Relaxed structures: Ba2Mg4Sn3Ge

In Ba2Mg4Sn3Ge, one Mg atom in 12 (site 3 of 3) was replaced by Ag, Cd or Au. All runs used one cell of 30 atoms, in which the atoms and the lattice relaxed.

Ba2Mg4Sn3Ge (C222), relaxed in r2SCAN:
{"group": "C222", "cell": {"a": 6.841, "b": 6.878, "c": 12.045}, "sites": [["Ba", "4k", 0.25, 0.25, 0.26], ["Ge", "2d", 0, 0, 0.5], ["Mg", "2a", 0, 0, 0], ["Mg", "2b", 0, 0.5, 0], ["Mg", "4k", 0.25, 0.25, 0.6252], ["Sn", "2c", 0, 0.5, 0.5], ["Sn", "4k", 0.25, 0.25, 0.861]]}

Ba2Mg4Sn3Ge (C222), relaxed in PBEsol:
{"group": "C222", "cell": {"a": 6.757, "b": 6.793, "c": 11.99}, "sites": [["Ba", "4k", 0.25, 0.25, 0.2599], ["Ge", "2d", 0, 0, 0.5], ["Mg", "2a", 0, 0, 0], ["Mg", "2b", 0, 0.5, 0], ["Mg", "4k", 0.25, 0.25, 0.6263], ["Sn", "2c", 0, 0.5, 0.5], ["Sn", "4k", 0.25, 0.25, 0.8601]]}

Ba2Mg4Sn3Ge (C222), relaxed in HSE06:
{"group": "C222", "cell": {"a": 6.809, "b": 6.866, "c": 12.091}, "sites": [["Ba", "4k", 0.25, 0.25, 0.2589], ["Ge", "2d", 0, 0, 0.5], ["Mg", "2a", 0, 0, 0], ["Mg", "2b", 0, 0.5, 0], ["Mg", "4k", 0.25, 0.25, 0.6271], ["Sn", "2c", 0, 0.5, 0.5], ["Sn", "4k", 0.25, 0.25, 0.8611]]}

Ag substituting for Mg (site 3 of 3) in Ba2Mg4Sn3Ge (C222), 1 in 12, relaxed in r2SCAN:
30
Lattice="-4.8165 4.8256 0 -4.8274 -9.6621 0 0 0 12.1033" pbc="T T T"
Mg -7.244 -7.237 0.008
Mg -9.63 -4.845 0.007
Mg -4.837 -4.824 0.007
Mg -7.223 -2.432 0.008
Sn -7.234 -4.835 1.737
Sn -7.218 0.007 1.661
Sn -2.422 -0.014 1.661
Ba -4.826 -7.247 3.1
Ba -4.837 -2.43 3.126
Ba -4.803 2.423 3.126
Mg -7.194 0.024 4.484
Mg -2.446 -0.031 4.484
Mg -7.234 -4.835 4.634
Ge -4.932 -9.524 6.064
Sn -7.062 -7.342 6.07
Ge -4.72 -4.971 6.064
Sn -2.412 -2.416 6.072
Sn -7.406 -2.327 6.07
Ge -4.82 -0.004 6.066
Mg -4.89 -2.468 7.508
Mg -4.751 2.461 7.508
Ag -4.826 -7.247 7.73
Ba -7.234 -4.835 8.942
Ba -2.435 -4.84 8.963
Ba -2.389 0.007 8.963
Sn -4.835 -2.429 10.387
Sn -4.805 2.421 10.387
Sn -4.826 -7.247 10.463
Mg -2.412 -2.416 12.072
Mg -4.82 -0.004 12.07

Ag substituting for Mg (site 3 of 3) in Ba2Mg4Sn3Ge (C222), 1 in 12, relaxed in PBEsol:
30
Lattice="-4.7664 4.774 0 -4.7568 -9.5385 0 0 0 12.0309" pbc="T T T"
Mg -7.143 -7.138 0.004
Mg -9.509 -4.767 0.002
Mg -4.775 -4.765 0.002
Mg -7.141 -2.394 0.004
Sn -7.142 -4.766 1.734
Sn -7.137 0.014 1.663
Sn -2.39 -0.007 1.663
Ba -4.758 -7.153 3.099
Ba -4.775 -2.392 3.109
Ba -4.751 2.398 3.109
Mg -7.116 0.03 4.454
Mg -2.411 -0.024 4.454
Mg -7.142 -4.766 4.583
Ge -4.84 -9.403 6.041
Sn -6.991 -7.229 6.036
Ge -4.677 -4.903 6.041
Sn -2.38 -2.384 6.04
Sn -7.293 -2.304 6.036
Ge -4.763 0.003 6.041
Mg -4.823 -2.438 7.484
Mg -4.703 2.444 7.484
Ag -4.758 -7.153 7.655
Ba -7.142 -4.766 8.889
Ba -2.395 -4.778 8.907
Ba -2.365 0.011 8.907
Sn -4.773 -2.392 10.316
Sn -4.753 2.399 10.316
Sn -4.758 -7.153 10.358
Mg -2.38 -2.384 12.002
Mg -4.763 0.003 12

Ag substituting for Mg (site 3 of 3) in Ba2Mg4Sn3Ge (C222), 1 in 12, relaxed in HSE06:
30
Lattice="-4.7919 4.8003 0 -4.8258 -9.6344 0 0 0 12.1657" pbc="T T T"
Mg -7.226 -7.219 0.009
Mg -9.603 -4.838 0.008
Mg -4.83 -4.819 0.008
Mg -7.206 -2.438 0.009
Sn -7.216 -4.828 1.75
Sn -7.192 -0.005 1.664
Sn -2.415 -0.017 1.664
Ba -4.82 -7.229 3.119
Ba -4.826 -2.435 3.121
Ba -4.781 2.413 3.121
Mg -7.158 0.018 4.471
Mg -2.448 -0.041 4.471
Mg -7.216 -4.828 4.64
Ge -4.95 -9.495 6.095
Sn -7.059 -7.343 6.098
Ge -4.69 -4.963 6.095
Sn -2.407 -2.411 6.102
Sn -7.373 -2.314 6.098
Ge -4.803 -0.011 6.104
Mg -4.878 -2.483 7.579
Mg -4.728 2.461 7.579
Ag -4.82 -7.229 7.783
Ba -7.216 -4.828 9.015
Ba -2.426 -4.825 9.024
Ba -2.388 0.002 9.024
Sn -4.822 -2.43 10.445
Sn -4.785 2.408 10.445
Sn -4.82 -7.229 10.515
Mg -2.407 -2.411 12.133
Mg -4.803 -0.011 12.13

Cd substituting for Mg (site 3 of 3) in Ba2Mg4Sn3Ge (C222), 1 in 12, relaxed in r2SCAN:
30
Lattice="-4.8606 4.8708 0 -4.821 -9.7021 0 0 0 12.0544" pbc="T T T"
Mg -4.843 -4.823 0.006
Mg -7.243 -2.416 0.008
Mg -2.452 2.443 0.008
Mg -4.852 4.849 0.006
Sn -7.258 -4.838 1.704
Sn -7.268 0.024 1.66
Sn -2.427 0.003 1.66
Ba -4.828 -7.273 3.137
Ba -4.846 -2.418 3.12
Ba -4.849 2.444 3.12
Mg -7.25 0.042 4.492
Mg -2.445 -0.016 4.492
Mg -7.258 -4.838 4.572
Ge -4.778 -4.861 6.022
Sn -7.307 -2.357 6.021
Sn -2.417 -2.422 6.031
Ge -4.847 0.013 6.031
Ge -0.056 0.017 6.022
Sn -2.388 2.384 6.021
Mg -4.859 -2.424 7.516
Mg -4.835 2.45 7.516
Cd -4.828 -7.273 7.634
Ba -2.419 -4.852 8.916
Ba -7.258 -4.838 8.89
Ba -2.415 0.008 8.916
Sn -4.828 -7.273 10.441
Sn -4.844 -2.418 10.362
Sn -4.85 2.444 10.362
Mg -2.417 -2.422 12.039
Mg -4.847 0.013 12.036

Cd substituting for Mg (site 3 of 3) in Ba2Mg4Sn3Ge (C222), 1 in 12, relaxed in PBEsol:
30
Lattice="-4.8008 4.8118 0 -4.7609 -9.5839 0 0 0 11.9905" pbc="T T T"
Mg -4.783 -4.765 0.004
Mg -7.155 -2.387 0.007
Mg -2.42 2.414 0.007
Mg -4.792 4.792 0.004
Sn -7.168 -4.779 1.705
Sn -2.379 -4.789 1.663
Sn -2.396 0.004 1.663
Ba -4.768 -7.185 3.117
Ba -4.786 -2.386 3.103
Ba -4.789 2.413 3.103
Mg -7.168 -4.779 4.531
Mg -7.163 0.04 4.458
Mg -2.412 -0.014 4.458
Ge -4.728 -4.815 5.997
Sn -2.387 -2.393 6.001
Sn -7.222 -2.334 5.991
Ge -4.787 0.013 6.002
Ge -0.046 0.029 5.997
Sn -2.353 2.36 5.991
Mg -4.803 -2.4 7.487
Mg -4.772 2.427 7.487
Cd -4.768 -7.185 7.598
Ba -7.168 -4.779 8.849
Ba -2.387 -4.793 8.87
Ba -2.387 0.007 8.87
Sn -4.784 -2.388 10.295
Sn -4.791 2.415 10.295
Sn -4.768 -7.185 10.366
Mg -2.387 -2.393 11.976
Mg -4.787 0.013 11.972

Cd substituting for Mg (site 3 of 3) in Ba2Mg4Sn3Ge (C222), 1 in 12, relaxed in HSE06:
30
Lattice="-4.8537 4.8629 0 -4.7945 -9.6667 0 0 0 12.0956" pbc="T T T"
Mg -4.826 -4.803 0.007
Mg -7.221 -2.403 0.01
Mg -2.447 2.443 0.01
Mg -4.842 4.843 0.007
Sn -7.231 -4.814 1.717
Sn -7.247 0.034 1.658
Sn -2.421 0.006 1.658
Ba -4.804 -7.245 3.134
Ba -4.833 -2.409 3.115
Ba -4.835 2.448 3.115
Mg -2.451 -0.023 4.471
Mg -7.217 0.063 4.471
Mg -7.231 -4.814 4.583
Ge -4.732 -4.853 6.042
Sn -7.289 -2.317 6.039
Ge -0.082 0.029 6.042
Sn -2.379 2.357 6.039
Sn -2.407 -2.412 6.056
Ge -4.834 0.02 6.056
Mg -4.848 -2.42 7.562
Mg -4.82 2.459 7.562
Cd -4.804 -7.245 7.68
Ba -7.231 -4.814 8.941
Ba -2.398 -4.829 8.968
Ba -2.416 0.006 8.968
Sn -4.829 -2.406 10.398
Sn -4.839 2.446 10.398
Sn -4.804 -7.245 10.477
Mg -2.407 -2.412 12.078
Mg -4.834 0.02 12.075

Au substituting for Mg (site 3 of 3) in Ba2Mg4Sn3Ge (C222), 1 in 12, relaxed in r2SCAN:
30
Lattice="-4.8208 4.831 0 -4.834 -9.6753 0 0 0 12.0712" pbc="T T T"
Mg -4.841 -4.819 0.001
Mg -7.22 -2.434 0.002
Mg -2.43 2.425 0.002
Mg -4.81 4.81 0.001
Sn -7.242 -4.842 1.723
Sn -7.23 0.002 1.659
Sn -2.421 -0.011 1.659
Ba -4.832 -7.258 3.09
Ba -4.837 -2.426 3.114
Ba -4.813 2.417 3.114
Mg -7.211 0.015 4.49
Mg -2.44 -0.024 4.49
Mg -7.242 -4.842 4.618
Ge -4.923 -9.504 6.064
Sn -7.057 -7.337 6.061
Ge -4.741 -5.011 6.064
Sn -2.415 -2.42 6.058
Sn -7.428 -2.347 6.061
Ge -4.825 -0.004 6.057
Mg -4.895 -2.475 7.477
Mg -4.755 2.466 7.477
Au -4.832 -7.258 7.723
Ba -2.445 -4.853 8.932
Ba -7.242 -4.842 8.914
Ba -2.384 0.013 8.932
Sn -4.832 -7.258 10.429
Sn -4.838 -2.43 10.354
Sn -4.813 2.421 10.354
Mg -2.415 -2.42 12.039
Mg -4.825 -0.004 12.036

Au substituting for Mg (site 3 of 3) in Ba2Mg4Sn3Ge (C222), 1 in 12, relaxed in PBEsol:
30
Lattice="-4.7712 4.7797 0 -4.7637 -9.552 0 0 0 12.0021" pbc="T T T"
Sn -7.151 -4.774 1.724
Sn -7.148 0.01 1.659
Sn -2.389 -0.005 1.659
Ba -4.765 -7.163 3.1
Ba -4.778 -2.39 3.096
Ba -4.759 2.395 3.096
Mg -7.13 0.027 4.454
Mg -2.407 -0.022 4.454
Mg -7.151 -4.774 4.573
Ge -4.84 -9.396 6.041
Sn -7.003 -7.232 6.025
Ge -4.69 -4.931 6.041
Sn -2.383 -2.387 6.027
Sn -7.299 -2.315 6.025
Ge -4.769 0.002 6.035
Mg -4.825 -2.444 7.462
Mg -4.712 2.449 7.462
Au -4.765 -7.163 7.635
Ba -7.151 -4.774 8.859
Ba -2.404 -4.792 8.88
Ba -2.362 0.018 8.88
Sn -4.765 -7.163 10.325
Sn -4.777 -2.395 10.289
Sn -4.76 2.399 10.289
Mg -7.159 -7.15 12.001
Mg -9.521 -4.783 11.999
Mg -4.78 -4.764 11.999
Mg -7.142 -2.397 12.001
Mg -2.383 -2.387 11.973
Mg -4.769 0.002 11.971

Au substituting for Mg (site 3 of 3) in Ba2Mg4Sn3Ge (C222), 1 in 12, relaxed in HSE06:
30
Lattice="-4.7983 4.8086 0 -4.8263 -9.6452 0 0 0 12.1285" pbc="T T T"
Mg -9.611 -4.848 -0.001
Mg -4.83 -4.816 -0.001
Mg -7.205 -2.436 0.001
Mg -2.41 2.417 0.001
Sn -7.221 -4.832 1.734
Sn -7.203 -0.007 1.662
Sn -2.412 -0.012 1.662
Ba -4.822 -7.236 3.114
Ba -4.825 -2.428 3.107
Ba -4.791 2.409 3.107
Mg -7.178 0.013 4.476
Mg -2.437 -0.031 4.476
Mg -7.221 -4.832 4.623
Ge -4.934 -9.475 6.1
Sn -7.057 -7.333 6.09
Ge -4.71 -4.997 6.1
Sn -2.408 -2.414 6.085
Sn -7.385 -2.331 6.09
Ge -4.808 -0.009 6.095
Mg -4.878 -2.486 7.549
Mg -4.737 2.468 7.549
Au -4.822 -7.236 7.756
Ba -7.221 -4.832 8.976
Ba -2.433 -4.838 8.99
Ba -2.384 0.01 8.99
Sn -4.822 -2.429 10.41
Sn -4.793 2.41 10.41
Sn -4.822 -7.236 10.462
Mg -2.408 -2.414 12.097
Mg -4.808 -0.009 12.093
